Trigonal RuCo2TiSi4 from first principles

RuCo2TiSi4 was derived from RuCo2NiSi4 (R-3m; itself made from IrCoAl2 by substitution) by replacing Ni by Ti.

We optimised the atoms and lattice with plane-wave PBE in VASP, keeping the symmetry. For comparison we relaxed it with the machine-learned potential SevenNet-0.

Computing times, on virtual CPUs of a shared server
Method | k-points | One run
PBE (VASP) | 12×12×12 | 3.3 min on 2 CPUs
SevenNet-0 | n/a | under 1 s on 1 CPU
One run is the wall time to compute the 8-atom cell from scratch, at fixed geometry with those k-points, plus any analysis of its bands, orbitals and charges, which differs between methods.

The cell's proportions changed by 24% as it relaxed. The density of states is a broadened average over interpolated bands, and can be 20% or more from the value at the Fermi level itself. The properties listed below are for a state with no moment on Co.

Formation energy (eV/atom): PBE gives −0.490, SevenNet-0 gives −0.568
Volume per atom (Å³): PBE gives 12.70, SevenNet-0 gives 12.52
Bulk modulus (GPa): SevenNet-0 gives 180
Density of states at E_F (states/eV per atom): PBE gives 0.47

It has no band gap in PBE, and the states at the Fermi level are mainly Co d and Ti d.

At 0 K, SevenNet-0 finds it unstable, with imaginary vibration in a supercell of 32 atoms (down to 49i cm⁻¹).

The crystal is trigonal (R-3m). Its primitive cell in JSON:
{"lattice_angstrom": [[1.9299, 0.0, -3.3426], [3.8598, 0.0, 0.0], [0.0, -7.8738, 2.2284]], "species": ["Si", "Si", "Si", "Si", "Co", "Co", "Ti", "Ru"], "fractional": [[0.7847, 0.6077, 0.177], [0.2153, 0.3923, 0.823], [0.7599, 0.12, 0.6399], [0.2401, 0.88, 0.3601], [0.5228, 0.2386, 0.2841], [0.4772, 0.7614, 0.7159], [0.0, 0.0, 0.0], [0.0, 0.5, 0.5]]}